Relaxed structures: Y4SbBi3

The amount of Te in Y4SbBi3 was varied, by putting it in place of one Bi atom (site 3 of 3) in cells of 32 and 16 atoms. In each cell the atoms and the lattice relaxed.

Y4SbBi3 (P2/c), relaxed in PBEsol:
{"group": "P2/c", "cell": {"a": 7.603, "b": 8.786, "c": 7.602, "beta": 109.46}, "sites": [["Bi", "2e", 0, 0.1251, 0.25], ["Bi", "2e", 0, 0.3751, 0.75], ["Bi", "2f", 0.5, 0.1252, 0.75], ["Sb", "2f", 0.5, 0.3752, 0.25], ["Y", "4g", 0.2516, 0.1275, 0.0025], ["Y", "4g", 0.2543, 0.3774, 0.4995]]}

Y4SbBi3 (P2/c), relaxed in HSE12s:
{"group": "P2/c", "cell": {"a": 7.692, "b": 8.883, "c": 7.691, "beta": 109.44}, "sites": [["Bi", "2e", 0, 0.1251, 0.25], ["Bi", "2e", 0, 0.3752, 0.75], ["Bi", "2f", 0.5, 0.1252, 0.75], ["Sb", "2f", 0.5, 0.3753, 0.25], ["Y", "4g", 0.2513, 0.1272, 0.0022], ["Y", "4g", 0.2538, 0.3771, 0.4995]]}

Y4SbBi3 (P2/c), relaxed in HSE06:
{"group": "P2/c", "cell": {"a": 7.687, "b": 8.876, "c": 7.686, "beta": 109.43}, "sites": [["Bi", "2e", 0, 0.1251, 0.25], ["Bi", "2e", 0, 0.3752, 0.75], ["Bi", "2f", 0.5, 0.1252, 0.75], ["Sb", "2f", 0.5, 0.3753, 0.25], ["Y", "4g", 0.2513, 0.1272, 0.0022], ["Y", "4g", 0.2538, 0.3771, 0.4995]]}

Te substituting for Bi (site 3 of 3) in Y4SbBi3 (P2/c), 8.33% Te, relaxed in r2SCAN:
32
Lattice="5.1327 0 7.2597 0 8.8935 0 -10.2594 0 7.2518" pbc="T T T"
Bi -0.631 1.107 1.813
Bi -0.63 5.562 1.812
Y -3.211 1.133 3.61
Y 0.672 3.354 3.627
Y -3.237 5.538 3.629
Y 0.623 7.761 3.663
Bi -5.775 1.108 5.448
Bi 1.93 1.108 5.435
Bi -1.923 3.336 5.442
Sb -5.775 5.561 5.449
Sb 1.93 5.561 5.434
Bi -1.923 7.781 5.442
Y -8.314 5.521 7.235
Y -4.468 7.761 7.22
Y 3.202 7.761 7.244
Y -0.634 1.133 7.274
Y -8.341 1.152 7.255
Y -4.517 3.354 7.257
Y 3.174 3.355 7.265
Y -0.608 5.538 7.254
Bi -3.214 1.107 9.07
Sb -7.052 3.338 9.068
Sb 0.644 3.337 9.072
Bi -3.215 5.562 9.071
Te -7.052 7.781 9.068
Bi 0.644 7.78 9.072
Y -5.763 1.152 10.881
Y -1.886 3.355 10.879
Y -5.791 5.521 10.901
Y -1.915 7.761 10.9
Bi -4.486 3.337 12.698
Bi -4.486 7.781 12.698

Te substituting for Bi (site 3 of 3) in Y4SbBi3 (P2/c), 8.33% Te, relaxed in PBEsol:
32
Lattice="5.063 0 7.1606 0 8.7716 0 -10.1206 0 7.1533" pbc="T T T"
Bi -0.625 1.093 1.789
Bi -0.624 5.485 1.788
Y -3.169 1.118 3.56
Y 0.668 3.31 3.577
Y -3.196 5.461 3.581
Y 0.628 7.653 3.606
Bi -5.696 1.093 5.372
Bi 1.903 1.093 5.363
Bi -1.897 3.29 5.368
Sb -5.696 5.484 5.373
Sb 1.903 5.484 5.362
Bi -1.897 7.675 5.368
Y -8.193 5.452 7.143
Y -4.422 7.653 7.13
Y 3.158 7.653 7.142
Y -8.222 1.129 7.165
Y -0.625 1.118 7.176
Y -4.461 3.31 7.158
Y 3.132 3.311 7.162
Y -0.597 5.461 7.155
Bi -3.168 1.093 8.946
Sb -6.957 3.292 8.944
Sb 0.635 3.291 8.948
Bi -3.169 5.485 8.947
Te -6.957 7.674 8.944
Bi 0.635 7.674 8.948
Y -5.692 1.129 10.724
Y -1.862 3.311 10.734
Y -5.72 5.452 10.745
Y -1.889 7.653 10.754
Bi -4.425 3.29 12.525
Bi -4.425 7.675 12.525

Te substituting for Bi (site 3 of 3) in Y4SbBi3 (P2/c), 8.33% Te, relaxed in HSE06:
32
Lattice="5.1169 0 7.2377 0 8.8661 0 -10.2263 0 7.2288" pbc="T T T"
Bi -0.628 1.104 1.808
Bi -0.627 5.545 1.807
Y -3.2 1.129 3.599
Y 0.67 3.344 3.616
Y -3.226 5.521 3.618
Y 0.622 7.738 3.651
Bi -5.757 1.105 5.432
Bi 1.925 1.105 5.418
Bi -1.916 3.326 5.425
Sb -5.757 5.544 5.433
Sb 1.925 5.544 5.417
Bi -1.916 7.757 5.425
Y -8.314 1.148 7.232
Y -4.502 3.344 7.234
Y 3.165 3.344 7.242
Y -8.287 5.504 7.212
Y -0.606 5.521 7.232
Y -4.454 7.738 7.199
Y 3.193 7.738 7.222
Y -0.632 1.129 7.251
Bi -3.204 1.104 9.042
Sb -7.029 3.328 9.039
Sb 0.642 3.327 9.044
Bi -3.205 5.545 9.043
Te -7.029 7.756 9.039
Bi 0.642 7.756 9.044
Y -5.744 1.148 10.846
Y -1.88 3.344 10.846
Y -5.772 5.504 10.867
Y -1.908 7.738 10.866
Bi -4.471 3.326 12.658
Bi -4.471 7.757 12.658

Te substituting for Bi (site 3 of 3) in Y4SbBi3 (P2/c), 16.7% Te, relaxed in r2SCAN:
16
Lattice="-2.5635 0 7.2446 7.6873 0 0.0007 0 8.8728 0" pbc="T T T"
Y 1.918 1.149 0.004
Y 5.731 3.347 0.005
Bi -0.641 1.101 1.811
Sb 3.203 3.33 1.812
Bi -0.641 5.552 1.811
Te 3.203 7.763 1.812
Y 4.488 1.149 3.619
Y 0.675 3.347 3.618
Y 4.46 5.507 3.64
Y 0.624 7.743 3.655
Bi 1.921 1.101 5.434
Bi -1.923 3.328 5.433
Sb 1.921 5.553 5.434
Bi -1.923 7.763 5.433
Y -0.617 5.507 7.228
Y 3.219 7.743 7.213

Te substituting for Bi (site 3 of 3) in Y4SbBi3 (P2/c), 16.7% Te, relaxed in PBEsol:
16
Lattice="-2.5279 0 7.1468 7.581 0 0.0008 0 8.7512 0" pbc="T T T"
Y 1.897 1.126 0.011
Y 5.652 3.303 0.003
Bi -0.632 1.087 1.787
Sb 3.159 3.284 1.787
Bi -0.632 5.474 1.787
Te 3.159 7.656 1.787
Y 4.42 1.126 3.563
Y 0.665 3.303 3.571
Y 4.391 5.439 3.585
Y 0.628 7.635 3.599
Bi 1.895 1.088 5.361
Bi -1.896 3.282 5.36
Sb 1.895 5.475 5.361
Bi -1.896 7.658 5.36
Y -0.602 5.439 7.136
Y 3.161 7.635 7.123

Te substituting for Bi (site 3 of 3) in Y4SbBi3 (P2/c), 16.7% Te, relaxed in HSE12s:
16
Lattice="-2.5575 0 7.2282 7.6683 0 0.0003 0 8.8509 0" pbc="T T T"
Y 1.913 1.146 0.004
Y 5.718 3.339 0.004
Bi -0.639 1.097 1.807
Sb 3.195 3.322 1.807
Bi -0.639 5.539 1.807
Te 3.195 7.743 1.807
Y 4.477 1.146 3.611
Y 0.672 3.339 3.61
Y 4.449 5.494 3.631
Y 0.622 7.724 3.646
Bi 1.916 1.098 5.421
Bi -1.918 3.32 5.421
Sb 1.916 5.539 5.421
Bi -1.918 7.744 5.421
Y -0.617 5.494 7.211
Y 3.21 7.724 7.197

Te substituting for Bi (site 3 of 3) in Y4SbBi3 (P2/c), 16.7% Te, relaxed in HSE06:
16
Lattice="-2.5556 0 7.2231 7.6629 0 0.0004 0 8.8442 0" pbc="T T T"
Y 1.911 1.145 0.004
Y 5.714 3.336 0.004
Bi -0.639 1.097 1.806
Sb 3.193 3.319 1.806
Bi -0.639 5.534 1.806
Te 3.193 7.737 1.806
Y 4.474 1.145 3.608
Y 0.671 3.336 3.608
Y 4.446 5.49 3.629
Y 0.622 7.718 3.643
Bi 1.915 1.097 5.418
Bi -1.917 3.318 5.417
Sb 1.915 5.535 5.418
Bi -1.917 7.738 5.417
Y -0.616 5.49 7.206
Y 3.207 7.718 7.192
